Relaxed structures: Zr3HfSe8

In a sheet of Zr3HfSe8, one Se atom in 24 (site 2 of 6) was replaced by Cl or Br. All runs used one cell of 36 atoms, in which the atoms and the in-plane lattice relaxed.

A sheet of Zr3HfSe8, relaxed in r2SCAN:
36
Lattice="10.6451 0 0 0 11.3959 0 0 0 19.1518" pbc="T T F"
Se 0 1.899 6.57
Se 5.323 1.899 6.615
Se 0 5.698 6.57
Se 5.323 5.698 6.615
Se 0 9.497 6.57
Se 5.323 9.497 6.615
Zr 0 0 8.268
Hf 5.323 0 8.293
Zr 0 3.799 8.268
Hf 5.323 3.799 8.293
Zr 0 7.597 8.268
Hf 5.323 7.597 8.293
Se 2.672 0 8.829
Se 7.973 0 8.829
Se 2.672 3.799 8.829
Se 7.973 3.799 8.829
Se 2.672 7.597 8.829
Se 7.973 7.597 8.829
Se 0 1.899 10.37
Se 5.323 1.899 10.366
Se 0 5.698 10.37
Se 5.323 5.698 10.366
Se 0 9.497 10.37
Se 5.323 9.497 10.366
Zr 2.659 1.899 10.934
Zr 7.986 1.899 10.934
Zr 2.659 5.698 10.934
Zr 7.986 5.698 10.934
Zr 2.659 9.497 10.934
Zr 7.986 9.497 10.934
Se 2.664 0 12.633
Se 7.981 0 12.633
Se 2.664 3.799 12.633
Se 7.981 3.799 12.633
Se 2.664 7.597 12.633
Se 7.981 7.597 12.633

A sheet of Zr3HfSe8, relaxed in PBEsol:
36
Lattice="10.6206 0 0 0 11.2083 0 0 0 19.1518" pbc="T T F"
Se 0 1.868 6.631
Se 0 5.604 6.631
Se 0 9.34 6.631
Se 5.31 1.868 6.658
Se 5.31 5.604 6.658
Se 5.31 9.34 6.658
Zr 0 0 8.346
Zr 0 3.736 8.346
Zr 0 7.472 8.346
Hf 5.31 0 8.356
Hf 5.31 3.736 8.356
Hf 5.31 7.472 8.356
Se 2.664 0 8.774
Se 7.956 0 8.774
Se 2.664 3.736 8.774
Se 7.956 3.736 8.774
Se 2.664 7.472 8.774
Se 7.956 7.472 8.774
Se 0 1.868 10.433
Se 5.31 1.868 10.416
Se 0 5.604 10.433
Se 5.31 5.604 10.416
Se 0 9.34 10.433
Se 5.31 9.34 10.416
Zr 2.653 1.868 10.863
Zr 7.967 1.868 10.863
Zr 2.653 5.604 10.863
Zr 7.967 5.604 10.863
Zr 2.653 9.34 10.863
Zr 7.967 9.34 10.863
Se 2.663 0 12.579
Se 7.958 0 12.579
Se 2.663 3.736 12.579
Se 7.958 3.736 12.579
Se 2.663 7.472 12.579
Se 7.958 7.472 12.579

Cl substituting for Se (site 2 of 6) in a sheet of Zr3HfSe8, 1 in 24, relaxed in r2SCAN:
36
Lattice="10.6743 0 0 0 11.3844 0 0 0 19.1518" pbc="T T F"
Se 5.179 1.884 6.591
Se 5.252 5.692 6.579
Se 5.179 9.501 6.591
Se 0.157 1.889 6.659
Se 0.082 5.692 6.666
Se 0.157 9.495 6.659
Hf 5.423 0 8.262
Zr 10.623 0 8.339
Hf 5.347 3.795 8.261
Hf 5.347 7.589 8.261
Zr 0.01 3.79 8.356
Zr 0.01 7.594 8.356
Se 7.996 0 8.671
Se 7.988 3.787 8.718
Se 7.988 7.598 8.718
Cl 2.692 0 8.902
Se 2.695 3.794 8.899
Se 2.695 7.59 8.899
Se 5.304 1.876 10.306
Se 5.314 5.692 10.315
Se 5.304 9.509 10.306
Se 0.026 1.869 10.458
Se 10.673 5.692 10.471
Se 0.026 9.516 10.458
Zr 8.006 1.907 10.839
Zr 7.985 5.692 10.835
Zr 8.006 9.478 10.839
Zr 2.632 5.692 10.945
Zr 2.663 1.981 11.015
Zr 2.663 9.404 11.015
Se 7.933 0 12.521
Se 7.944 3.792 12.535
Se 7.944 7.592 12.535
Se 2.764 0 12.615
Se 2.722 3.814 12.711
Se 2.722 7.57 12.711

Cl substituting for Se (site 2 of 6) in a sheet of Zr3HfSe8, 1 in 24, relaxed in PBEsol:
36
Lattice="10.6299 0 0 0 11.1834 0 0 0 19.1518" pbc="T T F"
Se 5.102 1.85 6.599
Se 5.205 5.592 6.581
Se 5.102 9.333 6.599
Se 0.198 1.86 6.739
Se 0.198 9.323 6.739
Se 0.118 5.592 6.755
Hf 5.428 0 8.283
Hf 5.354 3.727 8.283
Hf 5.354 7.456 8.283
Zr 10.608 0 8.426
Zr 0.038 3.722 8.463
Zr 0.038 7.461 8.463
Se 7.983 0 8.592
Se 7.973 3.717 8.63
Se 7.973 7.466 8.63
Cl 2.673 0 8.932
Se 2.699 3.731 8.894
Se 2.699 7.452 8.894
Se 5.271 1.839 10.307
Se 5.272 5.592 10.317
Se 5.271 9.345 10.307
Se 0.01 1.829 10.544
Se 0.01 9.354 10.544
Se 10.604 5.592 10.567
Zr 7.946 1.875 10.747
Zr 7.916 5.592 10.726
Zr 7.946 9.309 10.747
Zr 2.578 5.592 10.919
Zr 2.629 1.939 10.982
Zr 2.629 9.244 10.982
Se 7.873 0 12.447
Se 7.867 3.729 12.453
Se 7.867 7.454 12.453
Se 2.834 0 12.605
Se 2.749 3.745 12.693
Se 2.749 7.438 12.693

Br substituting for Se (site 2 of 6) in a sheet of Zr3HfSe8, 1 in 24, relaxed in r2SCAN:
36
Lattice="10.7275 0 0 0 11.3954 0 0 0 19.1518" pbc="T T F"
Se 5.285 1.9 6.581
Se 5.282 5.698 6.593
Se 5.285 9.496 6.581
Se 0.079 1.906 6.653
Se 0.079 5.698 6.681
Se 0.079 9.49 6.653
Hf 5.5 0 8.237
Zr 10.619 0 8.317
Hf 5.384 3.8 8.274
Hf 5.384 7.595 8.274
Zr 0.006 3.795 8.371
Zr 0.006 7.6 8.371
Se 8.035 0 8.708
Se 8.029 3.797 8.743
Se 8.029 7.598 8.743
Br 2.706 0 8.781
Se 2.71 3.792 8.882
Se 2.71 7.603 8.882
Se 5.335 1.874 10.303
Se 5.343 5.698 10.326
Se 5.335 9.522 10.303
Se 0.021 1.867 10.457
Se 10.724 5.698 10.486
Se 0.021 9.528 10.457
Zr 8.026 5.698 10.85
Zr 8.045 1.917 10.861
Zr 2.641 5.698 10.92
Zr 8.045 9.478 10.861
Zr 2.673 1.995 11.013
Zr 2.673 9.4 11.013
Se 7.975 0 12.533
Se 2.774 0 12.595
Se 7.983 3.799 12.556
Se 7.983 7.596 12.556
Se 2.736 3.831 12.702
Se 2.736 7.564 12.702

Br substituting for Se (site 2 of 6) in a sheet of Zr3HfSe8, 1 in 24, relaxed in PBEsol:
36
Lattice="10.6778 0 0 0 11.1971 0 0 0 19.1518" pbc="T T F"
Se 5.202 1.867 6.592
Se 5.209 5.599 6.604
Se 5.202 9.33 6.592
Se 0.135 1.875 6.73
Se 0.135 9.322 6.73
Se 0.121 5.599 6.763
Hf 5.485 0 8.263
Hf 5.387 3.733 8.302
Hf 5.387 7.464 8.302
Zr 10.596 0 8.404
Zr 0.035 3.728 8.47
Zr 0.035 7.469 8.47
Se 8.013 0 8.617
Se 8.01 3.73 8.648
Se 8.01 7.467 8.648
Br 2.696 0 8.812
Se 2.711 3.729 8.884
Se 2.711 7.468 8.884
Se 5.297 1.836 10.31
Se 5.301 5.599 10.336
Se 5.297 9.361 10.31
Se 0.008 1.827 10.536
Se 0.008 9.37 10.536
Se 10.653 5.599 10.572
Zr 7.954 5.599 10.741
Zr 7.98 1.884 10.761
Zr 7.98 9.313 10.761
Zr 2.589 5.599 10.898
Zr 2.635 1.956 10.989
Zr 2.635 9.241 10.989
Se 7.918 0 12.452
Se 7.913 3.734 12.469
Se 7.913 7.463 12.469
Se 2.825 0 12.594
Se 2.761 3.766 12.691
Se 2.761 7.431 12.691
